Computed properties of InAl4SbP4 (Cm)

This crystal was derived from GaAl4Sb5 (Cm; itself made from AlSb by substitution) by replacing Ga by In, then replacing 80% of the Sb by P in an ordered pattern.

We optimised the atoms and lattice with plane-wave r2SCAN, keeping the symmetry. For comparison we relaxed it with the hybrid HSE06 and PBEsol.

Computing times, on virtual CPUs of a shared AMD EPYC server
Method | k-points | One run
r2SCAN | 6×6×6 | 2 min on 1 CPU
PBEsol | 6×6×6 | 74 s on 1 CPU
r2SCAN+SOC | 6×6×6 | 2.5 min on 2 CPUs
HSE06 | 4×4×4 | 80 s on 2 CPUs
One run is the wall time to compute the 10-atom cell from scratch, at fixed geometry with those k-points, plus any analysis of its bands, orbitals and charges, which differs between methods. Semilocal runs correct the energies, forces and stresses of HSE06 for a coarse k-mesh, and a single run's time leaves them out.

Spin-orbit coupling is left out of the properties listed below, though the crystal holds Sb. The formation energy's elemental references include orthorhombic P. The HSE06 k-mesh is coarse, which can put its gap about 0.05 eV off.

Property | Method and value
Band gap (eV) | r2SCAN gives 1.19, HSE06 gives 1.50, PBEsol gives 0.79
Formation energy (eV/atom) | r2SCAN gives −0.547, HSE06 gives −0.536, PBEsol gives −0.387
Volume per atom (Å³) | r2SCAN gives 23.08, HSE06 gives 23.02, PBEsol gives 22.89
Mean static permittivity | r2SCAN gives 10.7
Bulk modulus (GPa) | HSE06 gives 78, PBEsol gives 75

In r2SCAN the gap is indirect; the valence edge is mainly Sb p.

At 0 K, r2SCAN finds no imaginary vibration at the zone centre. Its r2SCAN energy of mixing from InAl4Sb5 and InAl4P5 in the Cm structure is +39 meV/atom.

The crystal is monoclinic (Cm). Its primitive cell in POSCAR format:
InAl4SbP4
1.0
0 -4.0265 0
-6.6802 2.0132 -0.0076
-1.8317 2.0132 -8.5833
Al In Sb P
4 1 1 4
Direct
0.0208 0.0288 0.0127
0.1877 0.5993 0.7761
0.5926 0.7937 0.3915
0.8023 0.3894 0.2153
0.3954 0.1864 0.6044
0.8045 0.6605 0.9486
0.0071 0.2504 0.7638
0.1823 0.8324 0.5322
0.3996 0.4525 0.3467
0.6077 0.0566 0.1587